Crystal record: CrIr2Zn (P4/mmm)

The starting structure is a calculated one from the Alexandria database (agm003192089).

Method
The geometry is from PBEsol (VASP, 500 eV cutoff) under symmetry constraints. Values from the machine-learned potential MACE-MPA-0 follow a separate relaxation.

Computing times, on virtual CPUs of a shared Intel Xeon server
Method | k-points | One run
PBEsol (VASP) | 13×13×5 | not given
r2SCAN (GPAW) | 13×13×5 | 2.8 min on 2 CPUs
RPA@r2SCAN (VASP) | n/a | not given
MACE-MPA-0 | n/a | under 1 s on 1 CPU
PBEsol+DMFT (w2dynamics) | 22×22×8 | not given
One run is the wall time to compute the 4-atom cell from scratch, at fixed geometry with those k-points, plus any analysis of its bands, orbitals and charges, which differs between methods. The RPA's time for a cell covers about twenty starts of its program, on the primitive cell and several k-meshes, which count as one run. DMFT's k-points and times are for primitive cells, which can have fewer atoms, and one run covers its bands and all the iterations of its loop.

The properties listed below are for a state with no moment on Cr. The Fermi velocity is from interpolated bands, which at times puts it 10 to 20% too low. The density of states is a broadened average over interpolated bands, and can be 20% or more from the value at the Fermi level itself.

Structure
The crystal is tetragonal (P4/mmm). Its primitive cell in POSCAR format:
CrIr2Zn
1.0
2.7185 0 0
0 2.7185 0
0 0 7.1244
Cr Zn Ir
1 1 2
Direct
0 0 0
0 0 0.5
0.5 0.5 0.2365
0.5 0.5 0.7635

Properties
Property | PBEsol | MACE-MPA-0
Formation energy (eV/atom) | −0.219 | −0.213
Volume per atom (Å³) | 13.16 | 13.69
Bulk modulus (GPa) | 270 | 256
Density of states at E_F (states/eV per atom) | 0.68 | n/a
Shear modulus (GPa) | 134 | 114
Debye temperature from elasticity (K) | 409 | 380
Highest phonon at Γ (cm⁻¹) | 298 | 280
Mean Fermi velocity (10⁵ m/s) | 4.9 | n/a

It has no band gap in PBEsol, and the states at the Fermi level are mainly Ir d and Cr d. Dynamical mean-field theory (PBEsol+DMFT in w2dynamics; U = 4.5 eV and J = 0.7 eV on Cr d) describes the paramagnet at 600 K. Such results depend on U and J. The paramagnet is a Fermi liquid. It has a mass enhancement of 1.2 and no large unscreened d moment.

Stability
At 0 K, PBEsol finds no imaginary vibration at the zone centre. The RPA's numerical error is about 5 meV per atom in a crystal with a clear gap and 15 in one without, or at times three times that, so it doesn't resolve smaller differences. Its formation energies count from magnetic elements whose own energies can be 0.1 to 0.2 eV per atom off. In RPA@r2SCAN (VASP), at the PBEsol geometry and so with some strain energy, this crystal's formation energy from the elements is −0.245 eV/atom.